Relaxed structures: Mg3Sc6O

One point defect at a time was put into Mg3Sc6O: Sc-on-Mg antisite; Mg-on-Sc antisite (site 1 of 2); Sc vacancy (site 2 of 2). The perfect cell has 40 atoms. Its lattice was held, and the atoms relaxed.

Mg3Sc6O (R-3m), relaxed in r2SCAN:
{"group": "R-3m", "cell": {"a": 9.709, "c": 15.803}, "sites": [["Mg", "18h", 0.1087, 0.2175, 0.7502], ["O", "3a", 0, 0, 0], ["O", "3b", 0, 0, 0.5], ["Sc", "18h", 0.1079, 0.2158, 0.4217], ["Sc", "18h", 0.1107, 0.2215, 0.0798]]}

Mg3Sc6O (R-3m), relaxed in PBEsol:
{"group": "R-3m", "cell": {"a": 9.6, "c": 15.627}, "sites": [["Mg", "18h", 0.1094, 0.2187, 0.7498], ["O", "3a", 0, 0, 0], ["O", "3b", 0, 0, 0.5], ["Sc", "18h", 0.1077, 0.2155, 0.421], ["Sc", "18h", 0.1102, 0.2205, 0.0803]]}

Mg3Sc6O (R-3m), relaxed in r2SCAN+rVV10:
{"group": "R-3m", "cell": {"a": 9.682, "c": 15.759}, "sites": [["Mg", "18h", 0.1087, 0.2175, 0.7503], ["O", "3a", 0, 0, 0], ["O", "3b", 0, 0, 0.5], ["Sc", "18h", 0.108, 0.216, 0.4214], ["Sc", "18h", 0.1108, 0.2216, 0.0799]]}

A neutral Sc-on-Mg antisite in Mg3Sc6O (R-3m), 40-atom cell, relaxed in r2SCAN:
40
Lattice="4.8543 -8.4079 0 4.8543 8.4079 0 -4.8543 -2.8026 10.5352" pbc="T T T"
Sc 1.622 -0.936 1.247
Sc 4.834 -6.566 1.252
Sc 8.104 -0.904 1.252
Mg 3.251 1.873 1.325
Mg 4.858 4.656 1.325
Sc 3.27 -3.699 1.377
Sc 6.423 -3.708 1.39
Sc 4.839 -0.982 1.377
Sc 6.433 1.891 1.355
O 4.857 -2.804 2.641
Mg 3.264 -7.49 3.939
Sc 4.852 -4.626 3.86
Sc 3.295 -1.902 3.876
Sc 6.432 -1.889 3.86
Mg 0.002 -1.82 3.95
Mg 1.578 0.908 3.95
Sc 1.611 -4.663 4.01
Sc 4.843 0.936 4.01
Sc 3.257 3.725 3.977
O -0.015 -5.597 5.292
Sc 1.612 -6.536 6.533
Sc 0 -3.742 6.531
Sc 3.241 1.871 6.531
Mg 3.268 -3.717 6.594
Mg 4.853 -0.971 6.594
Mg 1.576 4.695 6.564
Sc -1.564 -0.906 6.666
Sc 1.577 -0.91 6.676
Sc 0.003 1.808 6.666
O 0.011 -0.006 7.886
Mg -0.007 -7.442 9.216
Mg -1.582 -4.692 9.192
Mg 1.588 -4.681 9.216
Sc -0.011 -1.817 9.165
Sc -1.557 0.899 9.159
Sc 1.569 0.918 9.165
Sc -3.241 -1.875 9.255
Sc 3.236 -1.868 9.329
Sc 0.003 3.744 9.255
O -4.81 -2.828 10.513

A neutral Sc-on-Mg antisite in Mg3Sc6O (R-3m), 40-atom cell, relaxed in PBEsol:
40
Lattice="4.8 -8.3139 0 4.8 8.3139 0 -4.8 -2.7713 10.4178" pbc="T T T"
Sc 4.775 -6.494 1.247
Sc 1.591 -0.919 1.245
Sc 8.012 -0.888 1.247
Mg 3.201 1.85 1.305
Sc 6.352 1.875 1.323
Mg 4.798 4.616 1.305
Sc 3.233 -3.661 1.354
Sc 6.346 -3.664 1.364
Sc 4.787 -0.969 1.354
O 4.801 -2.772 2.603
Sc 4.799 -4.571 3.826
Sc 3.263 -1.884 3.846
Sc 6.358 -1.871 3.826
Mg 3.218 -7.4 3.896
Mg 0.003 -1.812 3.914
Mg 1.571 0.903 3.914
Sc 3.228 3.679 3.928
Sc 1.592 -4.621 3.953
Sc 4.797 0.932 3.953
O -0.006 -5.539 5.224
Sc 1.591 -6.461 6.466
Sc 0.002 -3.708 6.464
Mg 3.227 -3.683 6.515
Mg 4.804 -0.953 6.515
Sc 3.212 1.853 6.464
Mg 1.573 4.634 6.485
Sc -1.543 -0.896 6.583
Sc 1.563 -0.902 6.597
Sc 0.004 1.785 6.583
O 0.01 -0.006 7.812
Mg -0.001 -7.37 9.116
Mg -1.579 -4.631 9.095
Mg 1.582 -4.628 9.116
Sc -3.211 -1.86 9.148
Sc -0.001 -1.795 9.072
Sc -1.54 0.889 9.067
Sc 1.554 0.899 9.072
Sc 0.005 3.711 9.148
Sc 3.199 -1.847 9.216
O -4.771 -2.788 10.404

A neutral Sc-on-Mg antisite in Mg3Sc6O (R-3m), 40-atom cell, relaxed in r2SCAN+rVV10:
40
Lattice="4.8412 -8.3851 0 4.8412 8.3851 0 -4.8412 -2.795 10.5058" pbc="T T T"
Sc 1.618 -0.934 1.245
Sc 4.823 -6.547 1.25
Sc 8.081 -0.903 1.25
Mg 3.241 1.868 1.323
Mg 4.844 4.644 1.323
Sc 3.261 -3.69 1.368
Sc 6.407 -3.699 1.382
Sc 4.826 -0.979 1.368
Sc 6.415 1.887 1.357
O 4.844 -2.797 2.632
Mg 3.256 -7.47 3.928
Sc 4.839 -4.615 3.852
Sc 3.285 -1.896 3.869
Sc 6.416 -1.883 3.852
Mg 0.002 -1.815 3.938
Mg 1.573 0.906 3.938
Sc 1.608 -4.649 3.998
Sc 4.83 0.933 3.998
Sc 3.247 3.715 3.965
O -0.015 -5.582 5.277
Sc 1.609 -6.519 6.515
Sc 0 -3.73 6.514
Sc 3.23 1.865 6.514
Mg 1.572 4.682 6.546
Mg 3.259 -3.707 6.577
Mg 4.84 -0.969 6.577
Sc -1.562 -0.905 6.643
Sc 0.003 1.805 6.643
Sc 1.574 -0.909 6.654
O 0.01 -0.006 7.866
Sc -0.01 -1.814 9.143
Sc -1.554 0.897 9.138
Sc 1.566 0.915 9.143
Mg -0.005 -7.422 9.187
Mg -1.578 -4.679 9.164
Mg 1.584 -4.669 9.187
Sc -3.232 -1.869 9.228
Sc 0.003 3.733 9.228
Sc 3.226 -1.862 9.301
O -4.798 -2.82 10.484

A neutral Mg-on-Sc antisite (site 1 of 2) in Mg3Sc6O (R-3m), 40-atom cell, relaxed in r2SCAN:
40
Lattice="4.8543 -8.4079 0 4.8543 8.4079 0 -4.8543 -2.8026 10.5352" pbc="T T T"
O 4.85 -8.405 0.007
Sc 1.624 -0.938 1.221
Sc 4.858 -6.537 1.27
Sc 8.091 -0.938 1.27
Mg 3.269 1.892 1.321
Mg 6.442 1.886 1.3
Mg 4.851 4.631 1.321
Sc 3.284 -3.704 1.399
Sc 6.427 -3.71 1.41
Sc 4.849 -0.992 1.399
O 4.847 -2.798 2.647
Mg 3.246 -7.479 3.928
Sc 4.847 -4.602 3.889
Sc 3.257 -1.881 3.86
Sc 6.409 -1.896 3.889
Mg -0.014 -1.845 3.937
Mg 1.591 0.935 3.937
Sc 1.604 -4.698 3.99
Sc 4.871 0.96 3.99
Sc 3.227 3.742 4.001
O -0.009 -5.6 5.28
Sc 1.628 -6.545 6.526
Sc 0.016 -3.758 6.505
Sc 3.263 1.865 6.505
Mg 3.265 -3.73 6.588
Mg 1.646 -0.95 6.623
Mg 4.863 -0.963 6.588
Mg 1.6 4.681 6.595
Sc -1.543 -0.898 6.673
Sc 0.006 1.785 6.673
O 0.006 -0.003 7.98
Sc -1.604 0.926 9.145
Mg -0.006 -7.423 9.225
Mg -1.583 -4.691 9.195
Mg 1.572 -4.691 9.225
Sc -0.027 -1.804 9.156
Sc 1.549 0.925 9.156
Sc -3.242 -1.862 9.261
Sc 3.264 -1.884 9.287
Sc -0.008 3.738 9.261

A neutral Mg-on-Sc antisite (site 1 of 2) in Mg3Sc6O (R-3m), 40-atom cell, relaxed in PBEsol:
40
Lattice="4.8 -8.3139 0 4.8 8.3139 0 -4.8 -2.7713 10.4178" pbc="T T T"
O 4.796 -8.312 0.004
Sc 1.597 -0.922 1.216
Sc 4.807 -6.474 1.265
Sc 8.01 -0.926 1.265
Mg 3.223 1.864 1.3
Mg 6.38 1.859 1.283
Mg 4.797 4.591 1.3
Sc 3.248 -3.664 1.37
Sc 6.349 -3.666 1.389
Sc 4.798 -0.981 1.37
O 4.792 -2.766 2.619
Sc 3.226 -1.863 3.826
Mg 3.205 -7.393 3.891
Sc 1.578 -4.649 3.934
Sc 4.79 -4.55 3.86
Sc 6.336 -1.873 3.86
Mg -0.016 -1.831 3.898
Mg 1.578 0.93 3.898
Sc 4.815 0.958 3.934
Sc 3.196 3.697 3.947
O -0.006 -5.539 5.219
Sc 0.013 -3.725 6.44
Sc 3.233 1.851 6.44
Sc 1.604 -6.468 6.458
Mg 3.224 -3.698 6.51
Mg 1.625 -0.938 6.543
Mg 4.814 -0.943 6.51
Mg 1.596 4.621 6.519
Sc -1.528 -0.891 6.59
Sc 0.008 1.769 6.59
O 0 0 7.87
Mg -0.005 -7.349 9.129
Mg -1.572 -4.635 9.1
Mg 1.562 -4.635 9.129
Sc -0.023 -1.787 9.062
Sc -1.585 0.915 9.057
Sc 1.536 0.914 9.062
Sc 3.227 -1.863 9.185
Sc -3.214 -1.842 9.153
Sc -0.011 3.705 9.153

A neutral Mg-on-Sc antisite (site 1 of 2) in Mg3Sc6O (R-3m), 40-atom cell, relaxed in r2SCAN+rVV10:
40
Lattice="4.8412 -8.3851 0 4.8412 8.3851 0 -4.8412 -2.795 10.5058" pbc="T T T"
O 4.836 -8.382 0.007
Sc 1.62 -0.935 1.219
Sc 4.845 -6.519 1.268
Sc 8.068 -0.936 1.268
Mg 3.26 1.886 1.319
Mg 6.424 1.881 1.299
Mg 4.838 4.618 1.319
Sc 3.273 -3.695 1.391
Sc 6.41 -3.701 1.402
Sc 4.837 -0.988 1.391
O 4.833 -2.79 2.64
Mg 3.238 -7.459 3.916
Sc 4.832 -4.591 3.883
Sc 3.247 -1.875 3.853
Sc 6.392 -1.889 3.883
Mg -0.014 -1.839 3.924
Mg 1.586 0.932 3.924
Sc 1.6 -4.685 3.977
Sc 4.857 0.957 3.977
Sc 3.217 3.733 3.989
O -0.008 -5.586 5.265
Sc 1.625 -6.528 6.509
Sc 0.016 -3.747 6.489
Sc 3.253 1.859 6.489
Mg 3.257 -3.72 6.571
Mg 4.85 -0.96 6.571
Sc -1.538 -0.897 6.65
Mg 1.641 -0.948 6.602
Sc 0.008 1.781 6.65
Mg 1.596 4.669 6.579
O 0.005 -0.003 7.955
Sc -0.024 -1.802 9.134
Sc -1.599 0.923 9.124
Sc 1.548 0.922 9.134
Mg -0.005 -7.403 9.198
Mg -1.579 -4.679 9.167
Mg 1.568 -4.679 9.198
Sc -3.233 -1.857 9.234
Sc -0.009 3.728 9.234
Sc 3.252 -1.877 9.259

A neutral Sc vacancy (site 2 of 2) in Mg3Sc6O (R-3m), 40-atom cell, relaxed in r2SCAN:
39
Lattice="4.8543 -8.4079 0 4.8543 8.4079 0 -4.8543 -2.8026 10.5352" pbc="T T T"
Sc 4.831 -6.525 1.249
Sc 8.066 -0.921 1.249
Sc 1.58 -0.912 1.273
Mg 3.25 1.903 1.313
Mg 4.831 4.642 1.313
Sc 6.41 -3.701 1.37
Mg 6.403 1.909 1.352
Sc 3.235 -3.696 1.454
Sc 4.819 -0.954 1.454
O 4.84 -2.794 2.651
Sc 4.937 -4.643 3.836
Sc 6.489 -1.954 3.836
Mg 3.45 -7.597 3.89
Mg 0.067 -1.907 3.925
Mg 1.685 0.895 3.925
Sc 3.32 -1.917 3.955
Sc 3.284 3.709 3.975
Sc 1.743 -4.822 4.167
Sc 5.047 0.901 4.167
O 4.796 2.837 5.195
Sc -1.607 -1.004 6.548
Sc 0.066 1.894 6.548
Sc 0.059 -3.786 6.561
Mg 3.343 -3.688 6.65
Mg 4.865 -1.051 6.65
Sc 3.308 1.842 6.561
Mg 1.652 4.651 6.609
Sc 1.516 -0.875 6.655
O -0.194 0.112 7.77
Sc -0.095 -1.764 9.086
Sc -1.66 0.958 9.087
Sc 1.48 0.964 9.086
Mg -0.056 -7.429 9.24
Mg -1.618 -4.671 9.235
Mg 1.552 -4.645 9.24
Sc -3.287 -1.872 9.285
Sc 3.145 -1.816 9.269
Sc -0.022 3.783 9.285
O 4.803 -2.773 10.521

A neutral Sc vacancy (site 2 of 2) in Mg3Sc6O (R-3m), 40-atom cell, relaxed in PBEsol:
39
Lattice="4.8 -8.3139 0 4.8 8.3139 0 -4.8 -2.7713 10.4178" pbc="T T T"
Sc 4.777 -6.46 1.248
Sc 7.983 -0.907 1.248
Sc 6.335 -3.658 1.336
Sc 1.555 -0.898 1.267
Mg 3.208 1.876 1.295
Mg 6.344 1.88 1.328
Mg 4.78 4.597 1.295
Sc 3.203 -3.648 1.415
Sc 4.761 -0.95 1.415
O 4.782 -2.761 2.615
Sc 4.87 -4.577 3.805
Sc 6.399 -1.929 3.805
Mg 3.377 -7.492 3.869
Mg 0.054 -1.89 3.893
Sc 3.273 -1.89 3.917
Mg 1.664 0.898 3.893
Sc 3.237 3.673 3.914
Sc 1.701 -4.761 4.097
Sc 4.974 0.907 4.097
O 4.743 2.804 5.14
Sc 0.05 -3.751 6.485
Sc -1.591 -0.973 6.485
Sc 3.273 1.832 6.485
Sc 0.047 1.865 6.485
Mg 1.634 4.599 6.528
Mg 3.289 -3.658 6.567
Mg 4.812 -1.02 6.567
Sc 1.51 -0.872 6.574
O -0.143 0.082 7.714
Sc -0.078 -1.746 8.996
Sc -1.627 0.939 8.987
Sc 1.473 0.941 8.996
Mg -0.045 -7.36 9.134
Mg -1.604 -4.616 9.136
Mg 1.552 -4.595 9.134
Sc -3.241 -1.859 9.183
Sc 3.139 -1.812 9.164
Sc -0.01 3.736 9.183
O 4.753 -2.744 10.408

A neutral Sc vacancy (site 2 of 2) in Mg3Sc6O (R-3m), 40-atom cell, relaxed in r2SCAN+rVV10:
39
Lattice="4.8412 -8.3851 0 4.8412 8.3851 0 -4.8412 -2.795 10.5058" pbc="T T T"
Sc 4.818 -6.506 1.247
Sc 8.044 -0.92 1.247
Sc 1.575 -0.909 1.27
Mg 3.24 1.898 1.309
Mg 4.818 4.63 1.309
Sc 3.224 -3.687 1.445
Sc 6.392 -3.691 1.36
Sc 4.805 -0.949 1.445
Mg 6.386 1.903 1.351
O 4.827 -2.787 2.642
Sc 4.926 -4.632 3.827
Sc 6.474 -1.95 3.827
Mg 3.441 -7.577 3.878
Mg 0.069 -1.905 3.913
Sc 3.311 -1.912 3.949
Mg 1.684 0.892 3.913
Sc 3.279 3.697 3.958
Sc 1.744 -4.813 4.159
Sc 5.04 0.896 4.159
O 4.785 2.827 5.184
Sc 0.06 -3.776 6.543
Sc -1.608 -0.995 6.527
Sc 3.3 1.836 6.543
Sc 0.058 1.89 6.527
Mg 3.332 -3.678 6.634
Mg 4.851 -1.047 6.634
Sc 1.512 -0.873 6.632
Mg 1.648 4.639 6.591
O -0.192 0.111 7.748
Sc -0.097 -1.759 9.064
Sc -1.662 0.959 9.06
Sc 1.475 0.963 9.064
Mg -0.056 -7.409 9.211
Mg -1.614 -4.658 9.21
Mg 1.547 -4.632 9.211
Sc 3.135 -1.81 9.243
Sc -3.277 -1.867 9.259
Sc -0.022 3.772 9.259
O 4.788 -2.765 10.493
